Relaxed structures: InAl4AsSb4

Films of InAl4AsSb4 with (11-20) faces were cut to different thicknesses. Each has the bulk's composition, and bare surfaces. Indices refer to the conventional cell of the ordered crystal (R3m). The in-plane lattice was held at the bulk's, and all atoms relaxed.

InAl4AsSb4 (R3m), relaxed in HSE06:
{"group": "R3m", "cell": {"a": 4.346, "c": 53.338}, "sites": [["Al", "3a", 0, 0, 0.0021], ["Al", "3a", 0, 0, 0.4024], ["Al", "3a", 0, 0, 0.6019], ["Al", "3a", 0, 0, 0.7951], ["As", "3a", 0, 0, 0.4488], ["In", "3a", 0, 0, 0.1991], ["Sb", "3a", 0, 0, 0.0521], ["Sb", "3a", 0, 0, 0.2518], ["Sb", "3a", 0, 0, 0.6519], ["Sb", "3a", 0, 0, 0.8448]]}

InAl4AsSb4 (R3m), relaxed in PBEsol:
{"group": "R3m", "cell": {"a": 4.337, "c": 53.187}, "sites": [["Al", "3a", 0, 0, 0.0021], ["Al", "3a", 0, 0, 0.4025], ["Al", "3a", 0, 0, 0.6018], ["Al", "3a", 0, 0, 0.7949], ["As", "3a", 0, 0, 0.4489], ["In", "3a", 0, 0, 0.1991], ["Sb", "3a", 0, 0, 0.0522], ["Sb", "3a", 0, 0, 0.2518], ["Sb", "3a", 0, 0, 0.6519], ["Sb", "3a", 0, 0, 0.8448]]}

InAl4AsSb4 (R3m), relaxed in r2SCAN+D3(BJ)-ATM:
{"group": "R3m", "cell": {"a": 4.332, "c": 53.195}, "sites": [["Al", "3a", 0, 0, 0.205], ["Al", "3a", 0, 0, 0.3981], ["Al", "3a", 0, 0, 0.5975], ["Al", "3a", 0, 0, 0.9979], ["As", "3a", 0, 0, 0.5512], ["In", "3a", 0, 0, 0.8009], ["Sb", "3a", 0, 0, 0.1553], ["Sb", "3a", 0, 0, 0.3481], ["Sb", "3a", 0, 0, 0.7482], ["Sb", "3a", 0, 0, 0.9479]]}

The (11-20) surface of InAl4AsSb4 (R3m), 4.3 Å film, relaxed in HSE06:
20
Lattice="17.9554 0.0018 0 -1.0528 7.4538 0 0 0 15.1686" pbc="T T F"
Sb 9.164 2.612 6.02
Sb 16.784 1.378 6.214
Sb 2.003 4.376 6.22
Sb 12.594 5.815 6.18
As 5.094 7.208 6.564
In 10.119 4.957 7.246
Al 14.491 0.616 7.317
Al 6.912 1.965 7.271
Al -0.299 3.632 7.314
Al 2.9 6.582 7.382
Al 3.426 2.855 7.786
In 10.645 1.23 7.922
Al 13.964 4.343 7.852
Al 6.386 5.692 7.897
Al -0.825 7.359 7.854
As 5.62 3.481 8.605
Sb 2.529 0.649 8.948
Sb 13.121 2.088 8.989
Sb 16.258 5.105 8.955
Sb 8.637 6.339 9.149

The (11-20) surface of InAl4AsSb4 (R3m), 4.3 Å film, relaxed in PBEsol:
20
Lattice="17.905 0 0 -1.0506 7.4383 0 0 0 15.1686" pbc="T T F"
Sb 9.134 2.618 6.018
Sb 16.727 1.382 6.203
Sb 1.99 4.371 6.209
Sb 12.549 5.805 6.171
As 5.076 7.199 6.54
Al 14.459 0.598 7.344
Al 6.898 1.958 7.292
Al -0.293 3.618 7.338
In 10.099 4.94 7.271
Al 2.895 6.563 7.397
Al 3.421 2.844 7.771
Al 13.933 4.317 7.825
Al -0.818 7.337 7.83
In 10.624 1.221 7.897
Al 6.373 5.677 7.876
As 5.601 3.48 8.629
Sb 2.515 0.652 8.959
Sb 13.074 2.086 8.998
Sb 16.202 5.101 8.966
Sb 8.608 6.337 9.15

The (11-20) surface of InAl4AsSb4 (R3m), 4.3 Å film, relaxed in r2SCAN:
20
Lattice="17.9763 0.0023 0 -1.0538 7.4613 0 0 0 15.1686" pbc="T T F"
Sb 9.176 2.607 6.015
Sb 16.801 1.383 6.217
Sb 2.005 4.383 6.225
Sb 12.605 5.828 6.181
As 5.103 7.212 6.584
In 10.132 4.955 7.248
Al 14.502 0.624 7.315
Al 6.926 1.96 7.27
Al -0.301 3.64 7.312
Al 2.907 6.59 7.385
Al 3.433 2.859 7.784
In 10.659 1.224 7.921
Al 13.975 4.355 7.853
Al 6.399 5.691 7.898
Al -0.828 7.371 7.856
As 5.63 3.482 8.585
Sb 2.532 0.653 8.944
Sb 13.132 2.097 8.988
Sb 16.274 5.113 8.951
Sb 8.649 6.338 9.153

The (11-20) surface of InAl4AsSb4 (R3m), 4.3 Å film, relaxed in r2SCAN+D3(BJ)-ATM:
20
Lattice="17.9076 0.0031 0 -1.0494 7.4302 0 0 0 15.1686" pbc="T T F"
Sb 9.142 2.597 6.007
Sb 16.736 1.377 6.208
Sb 1.997 4.365 6.215
Sb 12.558 5.802 6.172
As 5.085 7.181 6.572
In 10.093 4.936 7.249
Al 14.446 0.62 7.316
Al 6.9 1.954 7.269
Al -0.301 3.626 7.312
Al 2.895 6.564 7.384
Al 3.419 2.849 7.785
In 10.617 1.221 7.919
Al 13.922 4.336 7.853
Al 6.376 5.669 7.9
Al -0.826 7.341 7.857
As 5.61 3.466 8.596
Sb 2.522 0.65 8.953
Sb 13.083 2.087 8.997
Sb 16.212 5.092 8.961
Sb 8.618 6.313 9.162

The (11-20) surface of InAl4AsSb4 (R3m), 6.5 Å film, relaxed in HSE06:
30
Lattice="17.9554 0.0018 0 -1.0528 7.4538 0 0 0 17.3372" pbc="T T F"
Sb 9.233 2.446 6.048
Sb 16.978 1.153 6.244
Sb 12.833 5.598 6.219
Sb 2.281 4.095 6.256
As 5.224 7.11 6.506
In 10.125 5.006 6.752
Al 14.481 0.617 6.952
Al 6.818 1.999 7.048
Al -0.228 3.589 6.954
Al 2.923 6.551 6.995
Al 17.816 0.272 8.669
Sb 2.538 0.577 8.669
In 10.197 1.711 8.669
Sb 13.063 2.091 8.669
Al 3.158 3.201 8.669
As 5.651 3.498 8.669
Al 13.622 4.745 8.669
Sb 16.312 5.062 8.669
Al 5.969 6.087 8.669
Sb 8.629 6.402 8.669
Al 6.818 1.999 10.289
Al 2.923 6.551 10.342
Al 14.481 0.617 10.385
Al -0.228 3.589 10.383
In 10.125 5.006 10.585
As 5.224 7.11 10.831
Sb 16.978 1.153 11.093
Sb 2.281 4.095 11.081
Sb 12.833 5.598 11.118
Sb 9.233 2.446 11.289

The (11-20) surface of InAl4AsSb4 (R3m), 6.5 Å film, relaxed in PBEsol:
30
Lattice="17.905 0 0 -1.0506 7.4383 0 0 0 17.3372" pbc="T T F"
Sb 9.216 2.431 6.047
Sb 16.928 1.144 6.237
Sb 2.288 4.071 6.25
Sb 12.8 5.581 6.213
As 5.221 7.09 6.492
In 10.101 4.985 6.776
Al 14.438 0.609 6.981
Al -0.215 3.571 6.983
Al 2.923 6.523 7.02
Al 6.809 1.989 7.069
Al 17.744 0.293 8.669
Sb 2.52 0.583 8.669
In 10.145 1.725 8.669
Sb 13.006 2.107 8.669
Al 3.145 3.207 8.669
As 5.637 3.504 8.669
Al 13.567 4.763 8.669
Sb 16.258 5.063 8.669
Al 5.928 6.088 8.669
Sb 8.591 6.395 8.669
Al 6.809 1.989 10.268
Al 2.923 6.523 10.317
Al 14.438 0.609 10.356
Al -0.215 3.571 10.354
In 10.101 4.985 10.561
As 5.221 7.09 10.845
Sb 16.928 1.144 11.101
Sb 2.288 4.071 11.088
Sb 12.8 5.581 11.124
Sb 9.216 2.431 11.29

The (11-20) surface of InAl4AsSb4 (R3m), 6.5 Å film, relaxed in r2SCAN:
30
Lattice="17.9763 0.0023 0 -1.0538 7.4613 0 0 0 17.3372" pbc="T T F"
Sb 9.24 2.449 6.043
Sb 16.997 1.156 6.24
Sb 12.849 5.602 6.215
Sb 2.287 4.098 6.252
As 5.228 7.122 6.51
In 10.137 5.012 6.748
Al 14.497 0.617 6.944
Al -0.226 3.594 6.945
Al 6.822 2.002 7.043
Al 2.929 6.557 6.987
Al 17.838 0.272 8.669
Sb 2.543 0.574 8.669
In 10.204 1.719 8.669
Sb 13.078 2.089 8.669
Al 3.166 3.201 8.669
As 5.66 3.501 8.669
Al 13.638 4.747 8.669
Sb 16.334 5.064 8.669
Al 5.976 6.093 8.669
Sb 8.638 6.41 8.669
Al 6.822 2.002 10.294
Al 14.497 0.617 10.394
Al -0.226 3.594 10.392
Al 2.929 6.557 10.35
In 10.137 5.012 10.589
As 5.228 7.122 10.827
Sb 16.997 1.156 11.097
Sb 2.287 4.098 11.085
Sb 12.849 5.602 11.122
Sb 9.24 2.449 11.294

The (11-20) surface of InAl4AsSb4 (R3m), 6.5 Å film, relaxed in r2SCAN+D3(BJ)-ATM:
30
Lattice="17.9076 0.0031 0 -1.0494 7.4302 0 0 0 17.3372" pbc="T T F"
Sb 9.207 2.438 6.04
Sb 16.933 1.149 6.239
Sb 12.805 5.573 6.214
Sb 2.282 4.076 6.251
As 5.212 7.09 6.51
In 10.097 4.995 6.748
Al 14.438 0.614 6.943
Al -0.226 3.58 6.945
Al 6.796 1.996 7.043
Al 2.917 6.53 6.987
Al 17.765 0.277 8.669
Sb 2.532 0.571 8.669
In 10.161 1.721 8.669
Sb 13.026 2.08 8.669
Al 3.153 3.191 8.669
As 5.64 3.488 8.669
Al 13.584 4.73 8.669
Sb 16.272 5.045 8.669
Al 5.952 6.068 8.669
Sb 8.606 6.387 8.669
Al 6.796 1.996 10.294
Al 14.438 0.614 10.395
Al -0.226 3.58 10.392
Al 2.917 6.53 10.35
In 10.097 4.995 10.589
As 5.212 7.09 10.827
Sb 16.933 1.149 11.099
Sb 2.282 4.076 11.087
Sb 12.805 5.573 11.124
Sb 9.207 2.438 11.297

The (11-20) surface of InAl4AsSb4 (R3m), 8.7 Å film, relaxed in HSE06:
40
Lattice="17.9554 0.0018 0 -1.0528 7.4538 0 0 0 19.5058" pbc="T T F"
Sb 9.179 2.472 5.922
Sb 17.035 1.134 6.201
Sb 2.26 4.123 6.212
Sb 12.804 5.589 6.162
As 5.243 7.107 6.612
In 10.135 4.935 6.852
Al 14.585 0.536 7.029
Al -0.19 3.533 7.058
Al 2.961 6.502 7.138
Al 6.887 1.977 7.19
In 10.371 1.592 8.351
Al 17.909 0.178 8.546
Al 3.199 3.143 8.526
Al 13.66 4.643 8.516
Sb 13.17 2.005 8.71
As 5.666 3.456 8.745
Sb 16.324 5.003 8.726
Al 6.038 6.014 8.676
Sb 2.605 0.538 8.773
Sb 8.688 6.351 8.767
Sb 9.215 2.624 10.738
Sb 2.078 4.265 10.732
Sb 16.851 1.276 10.78
Al 6.564 2.287 10.83
Sb 12.644 5.732 10.796
As 5.14 7.183 10.761
Al 14.186 0.916 10.99
Al 17.383 3.904 10.96
Al 2.672 6.87 10.98
In 9.845 5.319 11.155
Al 6.36 5.704 12.316
Al 3.487 2.775 12.367
Al -0.717 7.26 12.448
Al 14.059 4.262 12.476
In 10.662 1.208 12.654
As 5.769 3.38 12.894
Sb 2.787 0.396 13.294
Sb 13.331 1.863 13.344
Sb 16.509 4.861 13.305
Sb 8.652 6.199 13.584

The (11-20) surface of InAl4AsSb4 (R3m), 8.7 Å film, relaxed in PBEsol:
40
Lattice="17.905 0 0 -1.0506 7.4383 0 0 0 19.5058" pbc="T T F"
Sb 9.155 2.465 5.913
Sb 16.995 1.126 6.193
Sb 2.254 4.112 6.201
Sb 12.76 5.575 6.155
As 5.24 7.088 6.61
In 10.112 4.906 6.894
Al 14.559 0.517 7.067
Al -0.178 3.513 7.098
Al 6.887 1.965 7.224
Al 2.962 6.474 7.178
In 10.341 1.588 8.334
Al 17.848 0.186 8.546
Al 3.183 3.148 8.519
Al 13.603 4.644 8.512
Sb 13.126 2.007 8.716
As 5.647 3.458 8.748
Sb 16.264 4.999 8.733
Al 6.011 6.006 8.686
Sb 2.591 0.547 8.787
Sb 8.661 6.338 8.792
Sb 9.186 2.619 10.714
Sb 2.065 4.266 10.718
Sb 16.79 1.28 10.772
Al 6.536 2.287 10.82
Sb 12.601 5.726 10.79
As 5.122 7.177 10.758
Al 14.129 0.925 10.994
Al 17.322 3.905 10.96
Al 2.658 6.868 10.987
In 9.815 5.307 11.172
Al 3.488 2.755 12.328
Al 6.362 5.684 12.282
Al 14.034 4.236 12.439
Al -0.703 7.232 12.408
In 10.637 1.187 12.612
As 5.766 3.369 12.896
Sb 2.78 0.393 13.304
Sb 16.469 4.845 13.313
Sb 13.286 1.856 13.35
Sb 8.63 6.184 13.593

The (11-20) surface of InAl4AsSb4 (R3m), 8.7 Å film, relaxed in r2SCAN:
40
Lattice="17.9763 0.0023 0 -1.0538 7.4613 0 0 0 19.5058" pbc="T T F"
Sb 9.185 2.474 5.913
Sb 17.056 1.133 6.199
Sb 2.268 4.125 6.212
Sb 12.82 5.593 6.159
As 5.25 7.117 6.621
In 10.147 4.938 6.845
Al 14.598 0.538 7.012
Al -0.192 3.54 7.039
Al 2.966 6.511 7.122
Al 6.888 1.982 7.178
In 10.379 1.599 8.348
Al 17.931 0.178 8.55
Al 3.206 3.146 8.531
Al 13.675 4.648 8.519
Sb 13.186 2.006 8.699
As 5.675 3.458 8.738
Sb 16.345 5.007 8.715
Al 6.046 6.019 8.68
Sb 2.61 0.536 8.762
Sb 8.699 6.359 8.762
Sb 9.226 2.628 10.743
Sb 2.084 4.267 10.744
Sb 16.872 1.276 10.791
Al 6.573 2.288 10.826
Sb 12.659 5.736 10.807
As 5.148 7.188 10.768
Al 14.202 0.917 10.987
Al 17.404 3.909 10.956
Al 2.679 6.876 10.975
In 9.852 5.33 11.157
Al 6.361 5.713 12.328
Al 3.493 2.781 12.384
Al 14.072 4.269 12.493
Al -0.719 7.271 12.467
In 10.674 1.207 12.661
As 5.777 3.387 12.885
Sb 2.794 0.394 13.294
Sb 13.347 1.862 13.347
Sb 16.529 4.864 13.306
Sb 8.658 6.205 13.593

The (11-20) surface of InAl4AsSb4 (R3m), 8.7 Å film, relaxed in r2SCAN+D3(BJ)-ATM:
40
Lattice="17.9076 0.0031 0 -1.0494 7.4302 0 0 0 19.5058" pbc="T T F"
Sb 9.15 2.465 5.909
Sb 16.993 1.126 6.198
Sb 2.26 4.106 6.21
Sb 12.773 5.566 6.158
As 5.234 7.085 6.623
In 10.107 4.92 6.854
Al 14.543 0.535 7.018
Al -0.191 3.525 7.045
Al 2.955 6.484 7.128
Al 6.864 1.975 7.182
In 10.34 1.596 8.343
Al 17.861 0.18 8.549
Al 3.193 3.135 8.529
Al 13.62 4.63 8.518
Sb 13.136 1.997 8.705
As 5.654 3.444 8.742
Sb 16.282 4.986 8.721
Al 6.022 5.993 8.682
Sb 2.6 0.535 8.769
Sb 8.666 6.335 8.772
Sb 9.191 2.619 10.734
Sb 2.075 4.25 10.737
Sb 16.806 1.271 10.784
Al 6.546 2.278 10.824
Sb 12.611 5.712 10.801
As 5.129 7.16 10.764
Al 14.145 0.915 10.988
Al 17.336 3.895 10.957
Al 2.668 6.85 10.976
In 9.815 5.311 11.162
Al 6.339 5.691 12.324
Al 3.48 2.769 12.378
Al 14.019 4.25 12.488
Al -0.716 7.24 12.461
In 10.631 1.205 12.652
As 5.759 3.37 12.883
Sb 2.785 0.391 13.296
Sb 13.297 1.851 13.347
Sb 16.469 4.841 13.308
Sb 8.626 6.18 13.597
